BiGaO2Te (I4mm)

BiGaO2Te was derived from BiInO2Se (I4mm; itself made from Bi2O2Se by substitution) by replacing Se by Te, then replacing In by Ga.

The DFT code relaxed the cell in LDA, with the DFT code's soft PAW datasets, plane waves to 420 eV, Gaussian smearing of 0.1 eV. A copy was also relaxed with the machine-learned potential SevenNet-l3i5 and r2SCAN.

Computing times, on virtual CPUs of a shared Intel Xeon (Granite Rapids) server
Method | k-points | One run
LDA | 11×11×11 | 79 s on 1 CPU
r2SCAN | 11×11×11 | 79 s on 1 CPU
HSE06 | 6×6×6 | 2 min on 2 CPUs
SevenNet-l3i5 | n/a | under 1 s on 1 CPU
One run is the wall time to compute the 5-atom cell from scratch, at fixed geometry with those k-points, plus any analysis of its bands, orbitals and charges, which differs between methods.

A machine-learned potential finds that this structure, once disturbed, distorts and gains at least 229 meV per atom. The density of states is a broadened average over interpolated bands, and can be 20% or more from the value at the Fermi level itself.

The crystal is tetragonal, I4mm (No. 107), with a = 3.685 Å, c = 12.341 Å. Its sites are O 4b (0, 1/2, 0.2370); Te 2a (0, 0, 0.0135); Ga 2a (0, 0, 0.6670); Bi 2a (0, 0, 0.3456).

At 0 K, LDA finds no imaginary vibration at the zone centre, though SevenNet-l3i5 finds it unstable, with imaginary vibration at the zone centre (down to 69i cm⁻¹).

Formation energy (eV/atom): LDA gives −1.044, SevenNet-l3i5 gives −0.865, r2SCAN gives −0.897
Volume per atom (Å³): LDA gives 16.75, SevenNet-l3i5 gives 17.98, r2SCAN gives 17.57
Density of states at E_F (states/eV per atom): LDA gives 0.19, r2SCAN gives 0.19
Highest phonon at Γ (cm⁻¹): LDA gives 491, SevenNet-l3i5 gives 473

It has no band gap in LDA.